Computed properties of Mg4SSe2Te (R3m)

This crystal was modelled from Zn4SSe2Te (R3m; itself made from Zn2SeTe by substitution) by replacing Zn by Mg.

Method
The geometry is from r2SCAN (VASP, 450 eV cutoff) under symmetry constraints. Single-point runs followed with the hybrid HSE06 (VASP). Values from PBEsol (VASP) follow a separate relaxation.

Computing times, on virtual CPUs of a shared AMD EPYC server
Method | k-points | One run
r2SCAN (VASP) | 7×7×7 | 6.1 min on 2 CPUs
PBEsol (VASP) | 7×7×7 | 2.8 min on 1 CPU
HSE06 (VASP) | 4×4×4 | 3.7 min on 12 CPUs
One run is the wall time to compute the 8-atom cell from scratch, at fixed geometry with those k-points, plus any analysis of its bands, orbitals and charges, which differs between methods. Semilocal runs correct the energies, forces and stresses of HSE06 (VASP) for a coarse k-mesh, and a single run's time leaves them out.

Spin-orbit coupling is left out of the properties listed below, though the crystal holds Te. The formation energy's elemental references include the S8 molecule. The HSE06 k-mesh is coarse, which can put its gap about 0.1 eV off.

Properties
Property | r2SCAN | HSE06 | PBEsol
Band gap (eV) | 2.07 | 2.32 | 1.36
Formation energy (eV/atom) | −1.377 | n/a | −1.135
Volume per atom (Å³) | 26.96 | n/a | 26.84
Harmonic-mean electron mass (m_e) | 0.233 | n/a | 0.200
Harmonic-mean hole mass (m_e) | 0.51 | n/a | 0.47

In r2SCAN the gap is direct; the valence edge is mainly Te p; the conduction edge is mainly Mg s, Se s and S s. AK13 in the program VASP disagrees on the band gap, giving 3.97 eV.

Stability
At 0 K, the machine-learned potential PET-MAD-S 1.6 finds no imaginary vibration in a supercell of 32 atoms.

Structure
data_Mg4SSe2Te
_symmetry_space_group_name_H-M 'R3m'
_symmetry_Int_Tables_number 160
_cell_length_a 4.234
_cell_length_b 4.234
_cell_length_c 41.679
_cell_angle_alpha 90
_cell_angle_beta 90
_cell_angle_gamma 120
loop_
_atom_site_label
_atom_site_fract_x
_atom_site_fract_y
_atom_site_fract_z
S1 0 0 0.187
Mg1 0 0 0.5039
Mg2 0 0 0.2457
Mg3 0 0 0.9942
Mg4 0 0 0.7556
Se1 0 0 0.4422
Se2 0 0 0.9325
Te1 0 0 0.6888